Relaxed structures: CoO

Shear strain was applied to CoO between [110] and [001]. The strain is the decrease of the right angle between them, in hundredths of a radian. Only the atoms relaxed in the strained cells.

CoO (I-4m2), spin-polarized, relaxed in PBE (GPAW):
{"group": "I-4m2", "cell": {"a": 3.214, "c": 4.416}, "sites": [["Co", "2c", 0, 0.5, 0.25], ["O", "2b", 0, 0, 0.5]]}

CoO (I-4m2), +1.2% shear strain between [110] and [001], spin-polarized, relaxed in PBE (GPAW):
{"group": "C2", "cell": {"a": 4.416, "b": 4.545, "c": 3.15, "beta": 133.82}, "sites": [["Co", "2a", 0, 0.9989, 0], ["O", "2b", 0, 0.2511, 0.5]]}

CoO (I-4m2), +2.4% shear strain between [110] and [001], spin-polarized, relaxed in PBE (GPAW):
{"group": "C2", "cell": {"a": 4.416, "b": 4.545, "c": 3.131, "beta": 133.47}, "sites": [["Co", "2a", 0, 0.9979, 0], ["O", "2b", 0, 0.2521, 0.5]]}

CoO (I-4m2), +3.6% shear strain between [110] and [001], spin-polarized, relaxed in PBE (GPAW):
{"group": "C2", "cell": {"a": 4.417, "b": 4.545, "c": 3.112, "beta": 133.11}, "sites": [["Co", "2a", 0, 0.9968, 0], ["O", "2b", 0, 0.2532, 0.5]]}
